Cubic Ni3Pb2Si3P6 from first principles

The starting structure is that of Ag3Sn2Ge3P6 (I-43m), with Ag replaced by Ni, Sn replaced by Pb, and Ge replaced by Si.

VASP relaxed the atoms and the lattice in PBE, with PBE PAW potentials (Si, P, Ni_pv, Pb_d), a 520 eV cutoff, Gaussian smearing of 0.1 eV and 4×4×4 k-points along the computed cell's own vectors. The spins are collinear and spin–orbit coupling is left out, so no moment has an orbital part. An atom's moment is the part within a sphere round it, so the atoms' moments needn't add up to the cell's. In a test, a search of spin orders like the one below ended with antiparallel spins for three in four known antiferromagnets, and with parallel ones for seven in eight ferromagnets.

Computing times, on virtual CPUs of a shared server
Method | k-points | Work | Runs | Total CPU time
PBE (VASP) | 4×4×4 | 1 cell of 28 atoms, relaxed | 4 | 4.4 h
A total includes any relaxation, mostly from another method's geometry, and further runs for band edges, spin states, other properties or references, whose cells and meshes can differ.

The PBE formation energy is against the pure elements, each relaxed by the same method, and has no fitted corrections. In a test on known compounds, such values lay typically 0.05 eV per atom from measured enthalpies, and over 0.18 in one case of ten. It doesn't show whether the crystal is stable against other compounds.

The crystal is cubic, I-43m (No. 217), with a = 9.952 Å. These and the sites are of the conventional cell, and the computed one has 28 atoms.

Element | Site | Position | Spin moment in PBE (μB)
Si | 12d | 0, 1/4, 1/2 | 0.00
P | 24g | 0.1159, 0.1159, 0.6439 | 0.01
Ni | 12e | 0, 0, 0.1977 | 0.22
Pb | 8c | 0.1930, 0.1930, 0.1930 | 0.01

Property | Method and value
Net spin moment of the 28-atom cell | PBE gives 1.74 μB
Formation energy | PBE gives −0.080 eV/atom
Volume | PBE gives 17.60 Å³ per atom

In PBE the state given has parallel spins, and no gap or one of under 0.1 eV. Its spins started with sizes of 1.5 μB on Ni. The crystal was first relaxed from a start with parallel spins, and two other patterns of signs were then tried at that geometry. The first state is the one given. The nearest other had no atom with a moment of 0.1 μB or more, with a net moment of 0.00 μB for this cell, and lay 7 meV per atom of Ni above it. So small a difference leaves the true order open. The relaxation kept the symmetry of the atoms and their starting spins. Any distortions of under 0.02 Å were then averaged out.